Relaxed structures: Mg3Zn4Se7

The amount of Al in Mg3Zn4Se7 was varied, by putting it in place of one Zn atom (site 3 of 4) in cells of 42 and 14 atoms. In each cell the atoms and the lattice relaxed.

Mg3Zn4Se7 (R3m), relaxed in SOGGA (VASP):
{"group": "R3m", "cell": {"a": 4.051, "c": 70.071}, "sites": [["Mg", "3a", 0, 0, 0.2829], ["Mg", "3a", 0, 0, 0.7166], ["Mg", "3a", 0, 0, 0.9998], ["Se", "3a", 0, 0, 0.1091], ["Se", "3a", 0, 0, 0.2463], ["Se", "3a", 0, 0, 0.3968], ["Se", "3a", 0, 0, 0.5338], ["Se", "3a", 0, 0, 0.6801], ["Se", "3a", 0, 0, 0.8214], ["Se", "3a", 0, 0, 0.9632], ["Zn", "3a", 0, 0, 0.1438], ["Zn", "3a", 0, 0, 0.4315], ["Zn", "3a", 0, 0, 0.5685], ["Zn", "3a", 0, 0, 0.8562]]}

Al substituting for Zn (site 3 of 4) in Mg3Zn4Se7 (R3m), 8.33% Al, relaxed in r2SCAN (our DFT code):
42
Lattice="-0.0087 7.1335 0.0009 -6.1648 -3.5593 -0.0017 2.0598 1.1892 23.3351" pbc="T T T"
Mg 0 0 -0.002
Se -4.112 0.005 2.571
Se 0 0 2.583
Se -2.06 3.57 2.572
Mg -4.104 -2.369 3.477
Mg -2.059 1.195 3.479
Mg -0.003 4.753 3.48
Se -4.095 -2.364 6.072
Se -2.07 1.2 6.074
Se -0.004 4.741 6.075
Zn -2.034 -1.174 6.785
Zn -4.131 2.396 6.784
Zn 0 2.358 6.785
Se -2.008 -1.159 9.303
Se 0.001 2.328 9.303
Se -4.157 2.412 9.303
Zn -4.101 0.011 10.1
Al 0.014 0.008 10.084
Zn -2.05 3.576 10.101
Se -4.116 0.003 12.524
Se -0.001 -0.001 12.488
Se -2.064 3.568 12.524
Zn -4.081 -2.356 13.294
Zn -2.089 1.208 13.293
Zn -0.007 4.72 13.294
Se -4.117 -2.377 15.729
Se -2.05 1.187 15.728
Se -0.005 4.765 15.729
Zn -2.058 -1.188 16.474
Zn -4.107 2.381 16.474
Zn 0 2.387 16.475
Se -2.054 -1.186 18.939
Se -4.112 2.382 18.939
Se -0.002 2.381 18.94
Mg -4.109 0.007 19.837
Mg 0.005 0.003 19.833
Mg -2.057 3.572 19.838
Se -4.109 0.005 22.419
Se 0.005 0.003 22.416
Se -2.059 3.572 22.419
Mg -2.051 1.194 23.324
Mg 0 4.76 23.324

Al substituting for Zn (site 3 of 4) in Mg3Zn4Se7 (R3m), 8.33% Al, relaxed in PBEsol (our DFT code):
42
Lattice="-0.0042 7.0952 -0.0003 -6.1383 -3.544 0.0007 2.0442 1.1802 23.2822" pbc="T T T"
Mg 0 0 0.004
Se -4.095 0.002 2.571
Se -0.002 -0.001 2.583
Se -2.05 3.548 2.57
Mg -4.089 -2.361 3.494
Mg -2.051 1.186 3.493
Mg -0.003 4.726 3.493
Se -4.08 -2.356 6.085
Se -2.062 1.191 6.085
Se -0.004 4.714 6.085
Zn -2.028 -1.171 6.788
Zn -0.002 2.344 6.788
Zn -4.114 2.378 6.788
Se -2.015 -1.164 9.289
Se -0.002 2.33 9.289
Se -4.125 2.384 9.289
Zn -4.089 0.004 10.087
Al 0.005 0.003 10.067
Zn -2.045 3.552 10.087
Se -4.098 0 12.499
Se -0.003 -0.002 12.475
Se -2.053 3.547 12.499
Zn -4.066 -2.348 13.258
Zn -2.079 1.198 13.257
Zn -0.006 4.695 13.257
Se -4.102 -2.368 15.683
Se -2.042 1.178 15.682
Se -0.005 4.737 15.682
Zn -2.053 -1.185 16.418
Zn -4.09 2.363 16.418
Zn -0.002 2.372 16.418
Se -2.049 -1.183 18.866
Se -4.095 2.365 18.865
Se -0.004 2.366 18.865
Mg -4.094 0.001 19.783
Mg 0 0 19.777
Mg -2.05 3.549 19.782
Se -4.096 -0.001 22.357
Se -0.001 0 22.352
Se -2.053 3.548 22.357
Mg -2.048 1.182 23.276
Mg -0.004 4.73 23.276

Al substituting for Zn (site 3 of 4) in Mg3Zn4Se7 (R3m), 8.33% Al, relaxed in SOGGA (VASP):
42
Lattice="-0.0111 7.0809 0.0009 -6.1156 -3.5308 -0.0018 2.0436 1.1798 23.2204" pbc="T T T"
Mg 0 0 0.008
Se -4.08 0.006 2.567
Se 0 0 2.581
Se -2.046 3.544 2.568
Mg -4.07 -2.35 3.491
Mg -2.042 1.188 3.492
Mg -0.004 4.718 3.493
Se -4.062 -2.345 6.076
Se -2.054 1.192 6.076
Se -0.006 4.706 6.077
Zn -2.016 -1.164 6.773
Zn 0 2.342 6.774
Zn -4.098 2.379 6.773
Se -2.005 -1.158 9.264
Se 0 2.333 9.265
Se -4.106 2.383 9.264
Al 0.017 0.01 10.039
Zn -4.067 0.012 10.055
Zn -2.034 3.553 10.056
Se -0.003 -0.002 12.444
Se -4.085 0.003 12.462
Se -2.051 3.542 12.463
Zn -4.051 -2.339 13.216
Zn -2.072 1.198 13.215
Zn -0.009 4.687 13.216
Se -4.085 -2.359 15.636
Se -2.035 1.179 15.635
Se -0.008 4.729 15.636
Zn -2.043 -1.179 16.367
Zn -4.075 2.364 16.366
Zn -0.001 2.37 16.367
Se -2.039 -1.177 18.807
Se -4.082 2.365 18.807
Se -0.003 2.364 18.808
Mg -4.077 0.008 19.727
Mg 0.005 0.003 19.721
Mg -2.043 3.547 19.728
Se -4.078 0.006 22.296
Se 0.005 0.003 22.291
Se -2.045 3.546 22.296
Mg -2.035 1.186 23.217
Mg -0.001 4.725 23.218

Al substituting for Zn (site 3 of 4) in Mg3Zn4Se7 (R3m), 8.33% Al, relaxed in r2SCAN+rVV10 (our DFT code):
42
Lattice="-0.0098 7.1071 0.0014 -6.1402 -3.545 -0.0028 2.0547 1.1863 23.2394" pbc="T T T"
Mg 0 0 0.001
Se -4.095 0.006 2.564
Se 0.001 0 2.577
Se -2.052 3.557 2.565
Mg -4.087 -2.359 3.47
Mg -2.05 1.192 3.472
Mg -0.003 4.736 3.474
Se -4.078 -2.354 6.054
Se -2.061 1.197 6.057
Se -0.004 4.724 6.058
Zn -2.025 -1.169 6.762
Zn -4.113 2.388 6.761
Zn 0.002 2.351 6.762
Se -2.001 -1.156 9.266
Se 0.002 2.325 9.268
Se -4.135 2.401 9.267
Al 0.016 0.009 10.044
Zn -4.084 0.012 10.054
Zn -2.042 3.565 10.056
Se -0.001 0 12.443
Se -4.099 0.004 12.47
Se -2.056 3.555 12.471
Zn -4.064 -2.346 13.233
Zn -2.08 1.204 13.233
Zn -0.007 4.704 13.235
Se -4.099 -2.366 15.66
Se -2.04 1.184 15.659
Se -0.004 4.748 15.661
Zn -2.048 -1.183 16.397
Zn -4.089 2.374 16.397
Zn 0.001 2.38 16.399
Se -2.044 -1.18 18.854
Se -4.095 2.375 18.854
Se 0 2.373 18.855
Mg 0.007 0.004 19.748
Mg -4.09 0.008 19.752
Mg -2.048 3.561 19.754
Se -4.09 0.007 22.324
Se 0.008 0.005 22.321
Se -2.049 3.561 22.326
Mg -2.04 1.192 23.23
Mg 0.002 4.744 23.231

Al substituting for Zn (site 3 of 4) in Mg3Zn4Se7 (R3m), 25% Al, relaxed in r2SCAN (our DFT code):
14
Lattice="-2.0806 -3.6037 0 4.1612 0 0 -2.0806 1.2012 23.0358" pbc="T T T"
Mg 0 0 0.001
Se 0 0 2.581
Mg 0 -2.402 3.458
Se 0 -2.402 6.051
Zn 2.081 -1.201 6.719
Se 2.081 -1.201 9.256
Al 0 0 9.876
Se 0 0 12.317
Zn 0 -2.402 13.059
Se 0 -2.402 15.502
Zn -2.081 -1.201 16.241
Se -2.081 -1.201 18.704
Mg 0 0 19.574
Se 0 0 22.153

Al substituting for Zn (site 3 of 4) in Mg3Zn4Se7 (R3m), 25% Al, relaxed in PBEsol (our DFT code):
14
Lattice="-2.0714 -3.5878 0 4.1429 0 0 -2.0714 1.1959 22.9772" pbc="T T T"
Mg 0 0 0.002
Se 0 0 2.579
Mg 0 -2.392 3.466
Se 0 -2.392 6.057
Zn 2.071 -1.196 6.712
Se 2.071 -1.196 9.232
Al 0 0 9.861
Se 0 0 12.301
Zn 0 -2.392 13.023
Se 0 -2.392 15.455
Zn -2.071 -1.196 16.182
Se -2.071 -1.196 18.629
Mg 0 0 19.512
Se 0 0 22.085

Al substituting for Zn (site 3 of 4) in Mg3Zn4Se7 (R3m), 25% Al, relaxed in SOGGA (VASP):
14
Lattice="-2.0671 -3.5802 0 4.1341 0 0 -2.0671 1.1934 22.8702" pbc="T T T"
Mg 0 0 0.007
Se 0 0 2.578
Mg 0 -2.387 3.464
Se 0 -2.387 6.049
Zn 2.067 -1.193 6.688
Se 2.067 -1.193 9.198
Al 0 0 9.812
Se 0 0 12.243
Zn 0 -2.387 12.943
Se 0 -2.387 15.371
Zn -2.067 -1.193 16.09
Se -2.067 -1.193 18.531
Mg 0 0 19.415
Se 0 0 21.983

Al substituting for Zn (site 3 of 4) in Mg3Zn4Se7 (R3m), 25% Al, relaxed in r2SCAN+rVV10 (our DFT code):
14
Lattice="-2.0737 -3.5917 0 4.1473 0 0 -2.0737 1.1972 22.9178" pbc="T T T"
Mg 0 0 0.003
Se 0 0 2.575
Mg 0 -2.394 3.449
Se 0 -2.394 6.032
Zn 2.074 -1.197 6.687
Se 2.074 -1.197 9.212
Al 0 0 9.824
Se 0 0 12.257
Zn 0 -2.394 12.982
Se 0 -2.394 15.417
Zn -2.074 -1.197 16.147
Se -2.074 -1.197 18.602
Mg 0 0 19.469
Se 0 0 22.039
